Relaxed structures: Sn2GeSi5

In Sn2GeSi5, every Sn atom was replaced by C or Pb. Each began in the structure of Sn2GeSi5, and the atoms and the lattice relaxed within its symmetry.

C2GeSi5 (Cm), relaxed in PBE:
{"group": "Cm", "cell": {"a": 7.129, "b": 7.081, "c": 4.907, "beta": 91.52}, "sites": [["C", "2a", 0.2754, 0, 0.7629], ["C", "2a", 0.4749, 0, 0.9751], ["Ge", "2a", 0.0263, 0, 0.9817], ["Si", "2a", 0.2118, 0.5, 0.7734], ["Si", "4b", 0.2564, 0.2256, 0.5276], ["Si", "4b", 0.4994, 0.218, 0.2258]]}

Pb2GeSi5 (Cm), relaxed in PBE:
{"group": "Cm", "cell": {"a": 8.233, "b": 8.359, "c": 5.9, "beta": 90.62}, "sites": [["Ge", "2a", 0.4874, 0.5, 0.0179], ["Pb", "2a", 0.0121, 0.5, 0.015], ["Pb", "2a", 0.2358, 0, 0.7257], ["Si", "2a", 0.2604, 0.5, 0.7326], ["Si", "4b", 0.0002, 0.2387, 0.2677], ["Si", "4b", 0.252, 0.267, 0.4867]]}

Pb2GeSi5 (Cm), held on the lattice of Sn2GeSi5, relaxed in PBE:
{"group": "Cm", "cell": {"a": 8.151, "b": 8.212, "c": 5.806, "beta": 90.18}, "sites": [["Ge", "2a", 0.4856, 0.5, 0.0323], ["Pb", "2a", 0.2183, 0, 0.7124], ["Pb", "2a", 0.4983, 0, 0.9993], ["Si", "2a", 0.2627, 0.5, 0.7431], ["Si", "4b", 0.0079, 0.2446, 0.2695], ["Si", "4b", 0.2596, 0.2722, 0.4869]]}
